Tetragonal NaBaCdBi from first principles

This crystal was built from NaBaHgSb (F-43m) by replacing Hg by Cd, then rearranging the Sb and Cd atoms into a pattern of space group P4/nmm, then replacing Sb by Bi.

Structure relaxed by PBEsol in our DFT code. Relaxed separately: the hybrid HSE06 (our DFT code), the machine-learned potential PET-OMat-S and r2SCAN (our DFT code).

Computing times, on virtual CPUs of a shared Intel Xeon server
Method | k-points | One run
PBEsol (our DFT code) | 7×7×5 | 2.2 min on 1 CPU
r2SCAN (our DFT code) | 7×7×5 | 1.9 min on 1 CPU
HSE06 (our DFT code) | 7×7×5 | 2.9 min on 8 CPUs
PET-OMat-S | n/a | under 1 s on 1 CPU
One run is the wall time to compute the 8-atom cell from scratch, at fixed geometry with those k-points, plus any analysis of its bands, orbitals and charges, which differs between methods.

A machine-learned potential finds that this structure, once disturbed, distorts and gains at least 19 meV per atom. PBEsol: This metal's shear constants change too much with the k-mesh or smearing to give. HSE06 tends to make a metal's bands too wide and its moments too large, so a GGA is often nearer to measurement. The density of states is a broadened average over interpolated bands, and can be 20% or more from the value at the Fermi level itself.

The crystal is tetragonal (P4/nmm). Its primitive cell in extended XYZ format, in Å:
8
Lattice="3.9248 0 -3.9248 -3.9248 0 -3.9248 0 8.3696 0" pbc="T T T"
Na 0 0.08 0
Na 0 4.105 -3.925
Bi -1.962 2.092 -1.962
Bi 1.962 2.092 -1.962
Cd 1.962 6.277 -1.962
Cd -1.962 6.277 -1.962
Ba 0 4.201 0
Ba 0 8.354 -3.925

At 0 K, PBEsol finds no imaginary vibration at the zone centre, though PET-OMat-S finds almost no stiffness against one strain.

Property | PBEsol | HSE06 | PET-OMat-S | r2SCAN
Formation energy (eV/atom) | −0.397 | −0.429 | −0.384 | −0.467
Volume per atom (Å³) | 32.23 | 34.37 | 34.94 | 34.04
Bulk modulus (GPa) | 25 | n/a | n/a | 22
Density of states at E_F (states/eV per atom) | 0.34 | 0.31 | n/a | 0.33
Highest phonon at Γ (cm⁻¹) | 137 | n/a | 122 | 130

It has no band gap in PBEsol. It has none in HSE06 either. MS-PBEl in the program VASP has no result, as its relaxation didn't settle in 14 steps.